Relaxed structures from a DFT study of O on N's site in Si3N4 (P31c)

They can include metastable forms and reference structures, such as a clean host or a free molecule. Learned potentials proposed many of the starting structures, and made any amorphous part.

A periodic cell (N95OSi72, charge -1), relaxed in r2SCAN:
168
Lattice="0 13.4278 0 11.6288 6.7139 0 -3.8763 6.7139 -11.2395" pbc="T T T"
O 5.101 17.888 -11.183
Si 7.53 19.586 -11.203
N -2.684 8.857 -11.03
N 1.239 11.326 -11.035
N -2.444 13.394 -11.028
N 5.297 13.421 -11.028
N 1.203 15.567 -11.04
N -2.628 18.026 -11.026
N 1.421 20.117 -11.029
N 5.06 22.3 -11.041
N 2.667 9.376 -9.735
N -1.7 11.117 -9.712
N 2.855 13.12 -9.706
N -1.155 16.052 -9.709
N 6.571 16.079 -9.72
N 2.194 17.833 -9.715
N -1.036 19.844 -9.719
N 6.816 19.816 -9.656
N 6.082 24.565 -9.74
Si 1.322 12.306 -9.604
Si -1.614 12.852 -9.605
Si 6.123 12.86 -9.607
N 0.014 13.428 -9.61
N 7.749 13.446 -9.601
Si 0.316 15.129 -9.609
Si 8.047 15.15 -9.601
Si -2.565 19.029 -9.607
Si 2.266 19.575 -9.601
N 3.848 20.22 -9.616
Si 4.144 21.924 -9.607
N 3.875 15.67 -8.753
Si 5.293 19.584 -8.837
N 7.751 22.413 -8.769
N -0.022 8.95 -8.748
Si -0.229 7.26 -8.433
Si 1.548 9.607 -8.439
Si -1.362 9.993 -8.431
Si 3.663 13.984 -8.435
Si -2.307 16.333 -8.435
Si 5.43 16.369 -8.439
Si 2.524 16.702 -8.439
Si 7.607 20.73 -8.388
Si 6.38 23.44 -8.444
N -2.65 8.844 -8.214
N 1.193 11.294 -8.22
N -2.386 13.48 -8.216
N 5.303 13.456 -8.221
N 1.25 15.533 -8.225
N -2.656 18.025 -8.216
N 5.019 18.012 -8.157
N 1.401 20.149 -8.213
N 5.03 22.418 -8.223
Si 5.238 21.08 -7.037
N -1.042 7.022 -6.899
N 2.152 9.02 -6.911
N -1.16 10.809 -6.897
N 6.598 10.824 -6.915
N 2.861 13.735 -6.901
N -1.687 15.749 -6.9
N 6.064 15.759 -6.911
N 2.677 17.47 -6.878
Si 2.21 7.285 -6.772
Si 0.318 11.724 -6.786
Si 8.059 11.734 -6.797
N 0.025 13.427 -6.78
N 7.748 13.437 -6.79
Si -1.6 14.015 -6.774
Si 6.119 14.022 -6.796
Si 1.331 14.548 -6.794
Si 9.059 14.559 -6.794
N 6.952 20.633 -6.771
Si 4.119 18.397 -6.712
N 3.783 20.085 -6.674
N 3.882 11.175 -5.947
N -0.02 17.905 -5.921
N 7.755 17.928 -5.916
Si 5.442 10.452 -5.668
Si -0.246 6.167 -5.609
Si 2.538 10.134 -5.638
Si 3.668 12.858 -5.633
Si -1.365 16.867 -5.621
Si 6.406 16.88 -5.623
Si 1.54 17.237 -5.608
Si 9.322 17.258 -5.617
Si 7.593 19.633 -5.577
N 5.064 8.774 -5.503
N 1.377 6.705 -5.379
N 1.258 11.304 -5.408
N 8.99 11.316 -5.412
N 5.298 13.413 -5.413
N 1.197 15.551 -5.401
N 8.953 15.568 -5.406
N 5.11 18.004 -5.367
N 9.253 20.091 -5.378
N -1.16 2.606 -4.096
N -1.049 6.407 -4.075
Si 4.214 8.386 -4.059
N 2.722 9.31 -4.106
N 6.055 11.082 -4.122
N 2.865 13.109 -4.095
N 6.597 16.045 -4.092
N 2.173 17.822 -4.088
N 9.954 17.804 -4.079
N 6.744 19.81 -4.058
Si 2.238 6.134 -3.98
N 3.873 6.691 -3.952
Si 1.34 12.288 -3.982
Si 9.055 12.301 -3.989
Si 6.113 12.819 -4.001
N 0.027 13.41 -3.955
N 7.739 13.418 -3.981
Si 0.313 15.114 -3.978
Si 8.063 15.119 -3.981
Si 5.2 19.016 -3.966
Si 10.034 19.534 -3.956
N 0.006 8.933 -3.111
N 7.759 8.937 -3.121
N 3.876 15.66 -3.124
Si -0.229 7.248 -2.793
Si 7.539 7.252 -2.799
Si 1.587 9.584 -2.823
Si 9.328 9.589 -2.822
Si 6.393 9.967 -2.839
Si 3.663 13.97 -2.818
Si 5.45 16.313 -2.819
Si 2.523 16.697 -2.813
Si 10.282 16.674 -2.809
N 1.414 6.72 -2.586
N 5.121 8.807 -2.633
N 1.223 11.274 -2.598
N 8.957 11.277 -2.618
N 5.306 13.435 -2.603
N 1.245 15.537 -2.595
N 9.003 15.513 -2.594
N 5.084 17.996 -2.582
N 9.185 20.145 -2.588
N 2.706 4.094 -1.281
N 6.723 7.028 -1.273
N 2.192 9.022 -1.28
N 9.968 9.009 -1.3
N 6.583 10.797 -1.299
N 2.851 13.733 -1.284
N 6.072 15.731 -1.291
N 10.473 17.517 -1.291
Si 4.18 5.016 -1.173
N 3.873 6.714 -1.17
Si 2.245 7.288 -1.173
Si 10.01 7.281 -1.174
Si 5.185 7.84 -1.192
Si 0.322 11.713 -1.177
Si 8.059 11.696 -1.203
N 0.009 13.415 -1.164
N 7.761 13.394 -1.157
N 10.597 13.723 -1.25
Si 6.128 13.991 -1.172
Si 1.318 14.546 -1.17
Si 9.065 14.534 -1.151
N -0.024 4.479 -0.324
N 3.875 11.191 -0.319
N 7.749 17.918 -0.333
Si 1.555 3.832 -0.006
Si 7.531 6.173 -0.002
Si 10.271 10.145 -0.03
Si 2.528 10.152 -0.004
Si 5.449 10.542 -0.006
Si 3.657 12.878 -0.004
Si 6.39 16.884 -0.028
Si 9.323 17.265 -0.017

A periodic cell (N95OSi72, atomic moments summing to 0.5 μB), relaxed in r2SCAN:
168
Lattice="0 13.4278 0 11.6288 6.7139 0 -3.8763 6.7139 -11.2395" pbc="T T T"
O 5.114 17.916 -11.159
Si 7.539 19.589 -11.23
N -2.684 8.856 -11.027
N 1.24 11.323 -11.027
N -2.444 13.4 -11.027
N 5.298 13.413 -11.025
N 1.208 15.567 -11.028
N -2.628 18.029 -11.022
N 1.419 20.119 -11.026
N 5.073 22.292 -11.03
N 2.691 9.372 -9.717
N -1.699 11.117 -9.709
N 2.853 13.122 -9.706
N -1.154 16.055 -9.706
N 6.573 16.072 -9.72
N 2.194 17.832 -9.714
N -1.031 19.844 -9.712
N 6.797 19.835 -9.684
N 6.069 24.554 -9.721
Si 1.32 12.308 -9.598
Si -1.618 12.851 -9.601
Si 6.121 12.856 -9.602
N 0.008 13.43 -9.602
N 7.748 13.44 -9.597
Si 0.316 15.131 -9.6
Si 8.051 15.143 -9.6
Si -2.562 19.03 -9.603
Si 2.25 19.566 -9.604
N 3.85 20.198 -9.622
Si 4.157 21.904 -9.607
Si 5.273 19.464 -8.986
N -0.012 8.954 -8.743
N 3.872 15.672 -8.747
N 7.76 22.407 -8.748
Si -0.224 7.264 -8.431
Si 1.557 9.611 -8.431
Si -1.359 9.992 -8.43
Si 3.657 13.983 -8.432
Si -2.295 16.337 -8.428
Si 5.437 16.337 -8.436
Si 2.521 16.704 -8.435
Si 7.595 20.726 -8.41
Si 6.396 23.433 -8.436
N -2.645 8.839 -8.214
N 1.2 11.296 -8.213
N -2.411 13.468 -8.209
N 5.3 13.457 -8.217
N 1.248 15.54 -8.215
N -2.661 18.024 -8.212
N 5.044 17.997 -8.161
N 1.415 20.157 -8.215
N 5.091 22.318 -8.219
N -1.035 7.024 -6.898
N 2.178 9.024 -6.906
N -1.163 10.811 -6.896
N 6.593 10.818 -6.904
N 2.856 13.735 -6.899
N -1.686 15.749 -6.896
N 6.064 15.751 -6.905
N 2.689 17.495 -6.883
N 6.818 20.511 -6.854
Si 5.207 21.207 -6.866
Si 2.229 7.289 -6.784
Si 0.315 11.726 -6.784
Si 8.062 11.733 -6.791
N 0.014 13.428 -6.778
N 7.749 13.434 -6.785
Si -1.608 14.015 -6.776
Si 6.12 14.014 -6.791
Si 1.325 14.549 -6.789
Si 9.063 14.556 -6.791
Si 4.144 18.401 -6.72
N 3.845 20.11 -6.744
N 3.879 11.184 -5.94
N -0.011 17.907 -5.925
N 7.753 17.914 -5.925
Si -0.231 6.168 -5.617
Si 2.53 10.147 -5.628
Si 5.445 10.507 -5.638
Si 3.661 12.87 -5.625
Si -1.358 16.871 -5.618
Si 6.405 16.869 -5.617
Si 1.55 17.243 -5.608
Si 9.324 17.253 -5.617
Si 7.562 19.605 -5.596
N 1.408 6.695 -5.394
N 5.075 8.818 -5.447
N 1.25 11.308 -5.403
N 8.992 11.314 -5.407
N 5.3 13.408 -5.406
N 1.202 15.556 -5.401
N 8.955 15.566 -5.403
N 5.116 18.009 -5.37
N 9.209 20.111 -5.39
N -1.16 2.609 -4.093
N -1.036 6.41 -4.083
N 2.718 9.321 -4.097
N 6.059 11.099 -4.1
N 2.857 13.116 -4.09
N 6.596 16.044 -4.087
N 2.179 17.824 -4.085
N 9.945 17.816 -4.082
N 6.733 19.825 -4.074
Si 2.241 6.132 -3.977
N 3.875 6.701 -3.967
Si 4.197 8.401 -4.011
Si 1.328 12.298 -3.978
Si 9.066 12.304 -3.987
Si 6.118 12.837 -3.987
N 0.011 13.417 -3.964
N 7.748 13.421 -3.975
Si 0.314 15.119 -3.977
Si 8.066 15.123 -3.976
Si 5.199 19.016 -3.962
Si 10.014 19.548 -3.967
N 0.003 8.943 -3.114
N 7.753 8.943 -3.125
N 3.877 15.665 -3.118
Si -0.225 7.257 -2.802
Si 7.535 7.257 -2.804
Si 1.579 9.597 -2.815
Si 9.325 9.591 -2.822
Si 6.396 9.974 -2.823
Si 3.658 13.975 -2.812
Si 5.451 16.314 -2.811
Si 2.523 16.699 -2.808
Si 10.279 16.688 -2.808
N 1.419 6.73 -2.588
N 5.12 8.818 -2.612
N 1.216 11.284 -2.594
N 8.963 11.281 -2.612
N 5.303 13.443 -2.596
N 1.244 15.54 -2.594
N 9.001 15.524 -2.589
N 5.086 18.001 -2.58
N 9.178 20.152 -2.591
N 2.707 4.098 -1.277
N 6.725 7.025 -1.275
N 2.19 9.028 -1.278
N 9.952 9.012 -1.295
N 6.593 10.798 -1.284
N 2.848 13.737 -1.28
N 10.599 13.725 -1.262
N 6.074 15.733 -1.282
N 10.472 17.521 -1.284
Si 4.182 5.016 -1.167
N 3.878 6.717 -1.168
Si 2.249 7.294 -1.171
Si 10.004 7.282 -1.173
Si 5.192 7.84 -1.177
Si 0.319 11.72 -1.171
Si 8.065 11.703 -1.199
N 0.004 13.42 -1.165
N 7.764 13.399 -1.151
Si 6.128 13.995 -1.169
Si 1.314 14.549 -1.169
Si 9.068 14.54 -1.155
N -0.021 4.479 -0.319
N 3.877 11.194 -0.316
N 7.75 17.913 -0.324
Si 1.56 3.829 -0.003
Si 7.532 6.17 0
Si 10.275 10.142 -0.028
Si 2.528 10.157 -0.002
Si 5.447 10.54 -0.002
Si 3.652 12.881 -0.003
Si 6.393 16.882 -0.017
Si 9.324 17.263 -0.011

A periodic cell (N47OSi36, charge -1), relaxed in r2SCAN:
84
Lattice="3.8763 -6.7139 5.6197 -7.7525 0 5.6197 -3.8763 -6.7139 -5.6197" pbc="T T T"
N -3.776 -6.678 -4.088
N -2.569 -8.802 -2.609
N -6.358 -6.61 -2.568
N -2.618 -4.601 -2.614
Si -4.074 -8.204 -1.922
N -5.035 -9.501 -1.256
N -8.78 -6.39 -1.283
N -1.018 -6.393 -1.289
N -5.617 -4.352 -1.257
N -1.165 -2.627 -1.29
N -1.725 -11.106 -1.233
Si -2.572 -5.615 -1.198
N -3.915 -6.665 -1.147
Si -5.54 -6.062 -1.148
Si -1.362 -9.975 0.024
Si -6.173 -9.641 -0.002
Si -7.948 -7.26 -0.029
Si -0.223 -7.238 0
Si -5.245 -3.244 0.006
Si -2.359 -2.912 -0.05
N -6.326 -6.715 0.225
N -2.709 -4.604 0.171
O -2.551 -8.868 0.375
N -5.592 -9.031 1.531
N -8.718 -7.011 1.508
N -1.025 -7.008 1.539
N -5.029 -4.085 1.531
N -1.842 -2.443 1.497
Si 0.329 -11.717 1.612
N -1.146 -10.794 1.551
Si -10.237 -7.813 1.589
Si -5.505 -7.306 1.628
N -3.876 -6.745 1.625
Si -3.572 -5.04 1.608
Si -2.546 -7.836 1.669
Si -1.469 -0.773 1.902
N -3.897 -11.156 2.479
N -7.739 -4.471 2.49
N 0.009 -4.475 2.478
Si -4.101 -12.848 2.794
Si -2.314 -10.533 2.808
Si -5.249 -10.142 2.807
Si -7.951 -6.159 2.801
Si -0.206 -6.154 2.829
Si -6.171 -3.815 2.811
Si 1.564 -3.788 2.844
Si -1.409 -3.521 2.776
Si -9.098 -3.443 2.797
N -6.519 -11.306 3.025
N -2.671 -8.842 3.046
N -6.311 -6.69 3.026
N -2.644 -4.699 3.008
N -6.545 -2.131 3.026
N 1.43 -6.692 3.056
N -5.056 -9.313 4.333
N -5.56 -4.402 4.343
Si -6.441 -12.298 4.449
N -0.997 -6.395 4.373
Si -7.45 -1.693 4.447
Si -3.574 -8.421 4.463
N -3.878 -6.728 4.468
Si -5.498 -6.135 4.454
Si 2.236 -6.149 4.528
Si -2.549 -5.623 4.468
N -7.777 -8.927 5.31
N -0.036 -8.944 5.251
N -3.864 -2.241 5.297
Si -6.198 -9.576 5.611
Si -5.215 -3.277 5.622
Si -0.154 -7.259 5.653
N -6.54 -11.255 5.812
N -6.328 -6.73 5.844
N -2.706 -4.599 5.841
N -6.489 -2.113 5.809
N -2.661 -8.828 5.858
N 1.49 -6.805 5.917
N -5.575 -9.02 7.149
N -1.028 -7.019 7.155
N -5.044 -4.083 7.169
Si -2.562 -7.824 7.266
Si -5.512 -7.286 7.284
N -3.885 -6.713 7.272
Si -3.586 -5.013 7.271
N -3.874 -6.706 10.05

A periodic cell (N47OSi36, charge +1), relaxed in HSE06:
84
Lattice="3.8763 -6.7139 5.6197 -7.7525 0 5.6197 -3.8763 -6.7139 -5.6197" pbc="T T T"
N -3.879 -6.715 -3.958
N -2.644 -8.853 -2.578
N -6.329 -6.686 -2.588
N -2.631 -4.597 -2.593
N -1.716 -11.113 -1.269
N -5.009 -9.359 -1.258
N -8.786 -6.406 -1.271
N -1.031 -6.407 -1.281
N -5.552 -4.406 -1.277
N -1.16 -2.616 -1.274
Si -3.585 -8.406 -1.22
Si -5.511 -6.139 -1.159
Si -2.553 -5.58 -1.166
N -3.864 -6.724 -1.138
Si -1.28 -10.035 -0.013
Si -6.183 -9.607 0.011
Si -7.977 -7.268 0
Si -0.202 -7.236 -0.013
Si -5.221 -3.277 0.004
Si -2.302 -2.884 0.004
O -2.609 -8.826 0.205
N -6.329 -6.748 0.22
N -2.669 -4.574 0.22
N -1.175 -10.797 1.532
N -5.538 -9.032 1.529
N -8.78 -7.013 1.532
N -1.029 -7.032 1.517
N -5.04 -4.103 1.533
N -1.685 -2.316 1.542
Si 0.309 -11.727 1.649
Si -10.305 -7.83 1.639
Si -5.512 -7.299 1.647
N -3.87 -6.723 1.63
Si -3.564 -5.005 1.641
Si -1.635 -0.582 1.645
Si -2.55 -7.801 1.698
N -3.882 -11.198 2.504
N -7.756 -4.472 2.502
N -0.001 -4.481 2.49
Si -4.105 -12.885 2.815
Si -2.314 -10.564 2.822
Si -5.229 -10.161 2.813
Si -7.974 -6.155 2.805
Si -0.224 -6.165 2.812
Si -6.183 -3.825 2.812
Si 1.571 -3.837 2.798
Si -1.349 -3.453 2.806
Si -9.102 -3.434 2.813
N -6.51 -11.314 3.028
N -2.69 -8.871 3.008
N -6.331 -6.687 3.028
N 1.419 -6.685 3.024
N -2.625 -4.609 3.028
N -6.55 -2.139 3.028
N -5.048 -9.331 4.341
N -1.032 -6.422 4.335
N -5.56 -4.398 4.341
N -3.875 -6.718 4.446
Si -5.501 -6.128 4.448
Si -6.442 -12.306 4.45
Si -3.573 -8.42 4.457
Si 2.238 -6.149 4.458
Si -2.558 -5.596 4.457
Si -7.438 -1.702 4.455
N 0.002 -8.956 5.313
N -7.771 -8.928 5.301
N -3.87 -2.239 5.312
Si -6.188 -9.59 5.621
Si -0.229 -7.274 5.624
Si -5.221 -3.276 5.62
N -6.594 -11.271 5.824
N -2.625 -8.83 5.829
N -6.323 -6.734 5.836
N 1.415 -6.744 5.841
N -2.667 -4.579 5.838
N -6.501 -2.114 5.843
N -5.576 -9.025 7.152
N -1.031 -7.023 7.155
N -5.033 -4.099 7.152
Si -2.561 -7.841 7.261
Si -5.503 -7.293 7.264
N -3.876 -6.718 7.264
Si -3.56 -5.018 7.261
N -3.882 -6.713 10.08

A periodic cell (N47OSi36, net moment 1 μB), relaxed in HSE06:
84
Lattice="3.8763 -6.7139 5.6197 -7.7525 0 5.6197 -3.8763 -6.7139 -5.6197" pbc="T T T"
N -3.871 -6.709 -3.963
N -2.655 -8.848 -2.606
N -6.323 -6.686 -2.587
N -2.637 -4.603 -2.591
N -1.67 -11.127 -1.29
N -5.027 -9.335 -1.276
N -8.777 -6.404 -1.268
N -1.04 -6.413 -1.263
N -5.553 -4.4 -1.28
N -1.164 -2.614 -1.277
Si -3.556 -8.434 -1.192
Si -5.498 -6.139 -1.16
Si -2.567 -5.592 -1.159
N -3.864 -6.738 -1.144
Si -1.364 -10 -0.02
Si -6.183 -9.631 -0.01
Si -7.972 -7.271 0.002
Si -0.228 -7.265 0.013
Si -5.228 -3.26 -0.008
Si -2.309 -2.875 -0.001
O -2.64 -8.934 0.092
N -6.332 -6.739 0.216
N -2.691 -4.559 0.211
N -1.183 -10.791 1.523
N -5.562 -9.038 1.523
N -8.781 -7.017 1.531
N -5.061 -4.066 1.526
N -1.677 -2.31 1.529
Si 0.297 -11.719 1.646
Si -10.308 -7.833 1.633
Si -5.508 -7.302 1.636
N -0.968 -7.021 1.561
N -3.908 -6.665 1.623
Si -3.596 -4.96 1.637
Si -1.617 -0.582 1.655
Si -2.487 -7.397 2.264
N -3.878 -11.191 2.506
N -7.766 -4.482 2.511
N 0.014 -4.458 2.496
Si -4.094 -12.876 2.824
Si -2.314 -10.533 2.811
Si -5.234 -10.161 2.804
Si -7.982 -6.169 2.818
Si -0.162 -6.135 2.831
Si -6.197 -3.826 2.812
Si 1.592 -3.823 2.8
Si -9.111 -3.441 2.815
Si -1.347 -3.434 2.808
N -6.502 -11.332 3.009
N -6.341 -6.701 3.025
N 1.461 -6.681 3.027
N -2.654 -4.546 3.02
N -6.551 -2.142 3.035
N -2.719 -8.873 3.081
N -5.572 -4.408 4.336
Si -6.433 -12.304 4.448
N -5.076 -9.358 4.354
N -0.937 -6.342 4.387
Si -2.547 -5.651 4.374
Si -3.617 -8.452 4.518
N -3.908 -6.744 4.493
Si -5.522 -6.141 4.452
Si 2.27 -6.142 4.456
Si -7.436 -1.708 4.457
N -7.79 -8.948 5.316
N -0.003 -8.932 5.314
N -3.872 -2.241 5.306
Si -6.219 -9.602 5.628
Si -0.193 -7.245 5.645
Si -5.216 -3.282 5.611
N -6.58 -11.286 5.832
N -6.337 -6.747 5.839
N 1.454 -6.743 5.847
N -2.678 -4.606 5.79
N -6.495 -2.118 5.835
N -2.638 -8.835 5.862
N -5.027 -4.105 7.14
N -5.581 -9.033 7.152
N -1.016 -7.025 7.169
Si -3.55 -5.026 7.229
Si -2.549 -7.838 7.277
Si -5.497 -7.298 7.256
N -3.867 -6.725 7.267
N -3.86 -6.722 10.084

A periodic cell (N47OSi36, charge -1), relaxed in HSE06:
84
Lattice="3.8763 -6.7139 5.6197 -7.7525 0 5.6197 -3.8763 -6.7139 -5.6197" pbc="T T T"
N -3.854 -6.709 -3.954
N -2.652 -8.854 -2.613
N -6.313 -6.689 -2.583
N -2.642 -4.601 -2.593
N -1.66 -11.131 -1.296
N -5.027 -9.328 -1.286
N -8.769 -6.403 -1.261
N -1.047 -6.415 -1.251
N -5.55 -4.391 -1.287
N -1.164 -2.613 -1.283
Si -3.557 -8.439 -1.197
Si -5.497 -6.132 -1.156
Si -2.572 -5.59 -1.155
N -3.865 -6.738 -1.146
Si -1.372 -10.003 -0.023
Si -6.184 -9.684 -0.033
Si -7.962 -7.28 0.005
Si -0.252 -7.27 0.048
Si -5.232 -3.242 -0.018
Si -2.309 -2.861 -0.003
O -2.65 -8.959 0.069
N -6.33 -6.734 0.219
N -2.704 -4.543 0.2
N -1.187 -10.788 1.526
N -5.569 -9.05 1.506
N -8.777 -7.023 1.532
N -5.084 -4.058 1.508
N -1.653 -2.307 1.519
Si 0.292 -11.718 1.645
Si -10.3 -7.841 1.629
Si -5.496 -7.306 1.636
N -0.963 -7.037 1.596
N -3.915 -6.645 1.629
Si -3.612 -4.941 1.635
Si -1.595 -0.588 1.664
Si -2.477 -7.273 2.423
N -3.873 -11.196 2.504
N -7.776 -4.489 2.509
N 0.009 -4.456 2.482
Si -4.084 -12.877 2.831
Si -2.323 -10.5 2.811
Si -5.235 -10.167 2.788
Si -7.987 -6.178 2.826
Si -6.205 -3.832 2.805
Si 1.59 -3.833 2.791
Si -9.115 -3.442 2.81
Si -1.361 -3.436 2.806
Si -0.148 -6.136 2.855
N -6.498 -11.346 2.988
N -6.355 -6.713 3.027
N 1.484 -6.679 3.026
N -2.714 -4.453 3.016
N -6.555 -2.148 3.031
N -2.747 -8.856 3.085
Si -2.517 -5.782 4.206
N -5.596 -4.412 4.332
Si -6.429 -12.305 4.435
N -5.093 -9.387 4.352
Si -3.65 -8.457 4.522
N -0.804 -6.219 4.47
Si -5.546 -6.148 4.465
Si 2.283 -6.143 4.456
Si -7.431 -1.713 4.456
N -3.974 -6.769 4.565
N -7.8 -8.949 5.315
N -0.002 -8.91 5.321
N -3.866 -2.247 5.301
Si -6.233 -9.607 5.624
Si -5.204 -3.294 5.604
Si -0.16 -7.212 5.667
N -2.691 -4.651 5.733
N -6.589 -11.292 5.827
N -6.485 -2.122 5.829
N -2.646 -8.83 5.858
N 1.498 -6.751 5.861
N -6.368 -6.743 5.853
N -5.587 -9.036 7.147
N -5.023 -4.116 7.133
Si -5.496 -7.296 7.249
N -1.001 -7.04 7.188
Si -3.532 -5.04 7.182
Si -2.544 -7.839 7.274
N -3.864 -6.735 7.28
N -3.847 -6.727 10.088

A periodic cell (N47OSi36, charge +1), relaxed in DD-RSH-CAM:
84
Lattice="3.8763 -6.7139 5.6197 -7.7525 0 5.6197 -3.8763 -6.7139 -5.6197" pbc="T T T"
N -3.879 -6.714 -3.966
N -2.659 -8.852 -2.584
N -6.324 -6.677 -2.596
N -2.624 -4.608 -2.602
N -1.708 -11.11 -1.263
N -5.011 -9.352 -1.256
N -8.783 -6.41 -1.267
N -1.03 -6.413 -1.275
N -5.553 -4.403 -1.274
N -1.165 -2.617 -1.271
Si -3.584 -8.406 -1.217
Si -5.508 -6.136 -1.164
Si -2.552 -5.583 -1.171
N -3.864 -6.727 -1.147
Si -1.287 -10.031 -0.005
Si -6.184 -9.605 0.015
Si -7.976 -7.27 0.007
Si -0.206 -7.244 -0.005
Si -5.219 -3.275 0.008
Si -2.307 -2.884 0.008
O -2.604 -8.816 0.201
N -6.324 -6.755 0.21
N -2.679 -4.574 0.211
N -1.176 -10.798 1.535
N -5.542 -9.035 1.534
N -8.781 -7.013 1.537
N -1.032 -7.029 1.524
N -5.042 -4.103 1.537
N -1.684 -2.318 1.544
Si 0.309 -11.728 1.645
Si -10.306 -7.829 1.635
Si -5.511 -7.301 1.64
N -3.869 -6.723 1.627
Si -3.565 -5.005 1.636
Si -1.634 -0.584 1.641
Si -2.552 -7.801 1.691
N -3.88 -11.196 2.52
N -7.756 -4.474 2.517
N 0 -4.479 2.51
Si -4.104 -12.881 2.819
Si -2.315 -10.559 2.826
Si -5.227 -10.162 2.82
Si -7.973 -6.155 2.81
Si -0.221 -6.162 2.82
Si -6.185 -3.827 2.818
Si 1.57 -3.836 2.807
Si -1.348 -3.452 2.811
Si -9.1 -3.437 2.817
N -6.503 -11.322 3.018
N -2.697 -8.867 3
N -6.325 -6.68 3.018
N 1.424 -6.676 3.015
N -2.618 -4.615 3.018
N -6.559 -2.141 3.018
N -5.047 -9.332 4.347
N -1.032 -6.42 4.341
N -5.56 -4.397 4.346
Si -6.441 -12.309 4.444
N -3.875 -6.717 4.442
Si -5.501 -6.129 4.444
Si -7.441 -1.704 4.448
Si -3.573 -8.418 4.453
Si 2.241 -6.148 4.45
Si -2.559 -5.595 4.452
N 0 -8.954 5.329
N -7.774 -8.934 5.321
N -3.871 -2.239 5.329
Si -6.189 -9.592 5.624
Si -0.225 -7.273 5.627
Si -5.222 -3.273 5.625
N -6.602 -11.273 5.816
N -2.617 -8.821 5.82
N 1.424 -6.752 5.832
N -6.322 -6.747 5.827
N -2.68 -4.576 5.83
N -6.497 -2.105 5.834
N -5.574 -9.029 7.154
N -1.028 -7.019 7.156
N -5.038 -4.098 7.157
Si -2.558 -7.838 7.257
Si -5.501 -7.295 7.259
N -3.875 -6.718 7.257
Si -3.565 -5.018 7.257
N -3.88 -6.715 10.074

A periodic cell (N47OSi36, net moment 1 μB), relaxed in DD-RSH-CAM:
84
Lattice="3.8763 -6.7139 5.6197 -7.7525 0 5.6197 -3.8763 -6.7139 -5.6197" pbc="T T T"
N -3.872 -6.709 -3.969
N -2.664 -8.851 -2.619
N -6.319 -6.677 -2.594
N -2.632 -4.61 -2.598
N -1.669 -11.128 -1.29
N -5.03 -9.335 -1.275
N -8.775 -6.406 -1.264
N -1.039 -6.417 -1.259
N -5.552 -4.398 -1.276
N -1.167 -2.614 -1.273
Si -3.557 -8.438 -1.202
N -3.864 -6.741 -1.151
Si -5.496 -6.139 -1.164
Si -2.567 -5.595 -1.162
Si -1.364 -10.001 -0.021
Si -6.183 -9.628 -0.004
Si -7.969 -7.272 0.007
Si -0.228 -7.267 0.02
Si -5.227 -3.258 -0.002
Si -2.311 -2.876 0.003
O -2.632 -8.937 0.064
N -6.327 -6.748 0.21
N -2.7 -4.559 0.204
N -1.188 -10.791 1.523
N -5.56 -9.039 1.528
N -8.779 -7.015 1.534
N -5.064 -4.066 1.53
N -1.677 -2.312 1.532
Si 0.294 -11.72 1.642
Si -10.307 -7.83 1.626
Si -5.505 -7.301 1.634
N -0.968 -7.015 1.566
N -3.906 -6.663 1.625
Si -3.598 -4.959 1.634
Si -1.617 -0.583 1.65
Si -2.488 -7.403 2.259
N -3.877 -11.19 2.521
N -7.767 -4.481 2.524
N 0.014 -4.46 2.509
Si -4.093 -12.872 2.828
Si -2.315 -10.532 2.817
Si -5.231 -10.161 2.81
Si -7.982 -6.167 2.822
Si -0.161 -6.133 2.837
Si -6.199 -3.826 2.816
Si 1.59 -3.824 2.802
Si -9.11 -3.443 2.82
Si -1.345 -3.437 2.811
N -6.495 -11.337 3.004
N -6.339 -6.691 3.02
N 1.463 -6.673 3.02
N -2.647 -4.554 3.013
N -6.56 -2.143 3.028
N -2.726 -8.873 3.08
N -5.571 -4.405 4.339
Si -6.433 -12.306 4.445
N -5.078 -9.356 4.36
N -0.939 -6.347 4.389
Si -2.547 -5.65 4.375
Si -3.619 -8.45 4.517
N -3.909 -6.743 4.489
Si -5.521 -6.139 4.451
Si 2.271 -6.142 4.453
Si -7.439 -1.707 4.453
N -7.792 -8.948 5.329
N -0.003 -8.933 5.328
N -3.871 -2.241 5.319
Si -6.222 -9.601 5.632
Si -0.194 -7.248 5.649
Si -5.214 -3.279 5.614
N -6.589 -11.283 5.826
N -6.336 -6.755 5.833
N 1.456 -6.752 5.84
N -2.686 -4.602 5.787
N -6.489 -2.11 5.826
N -2.632 -8.828 5.856
N -5.029 -4.105 7.142
N -5.58 -9.036 7.156
N -1.014 -7.021 7.172
Si -3.551 -5.026 7.228
Si -2.548 -7.836 7.275
Si -5.496 -7.299 7.253
N -3.868 -6.725 7.263
N -3.86 -6.722 10.079
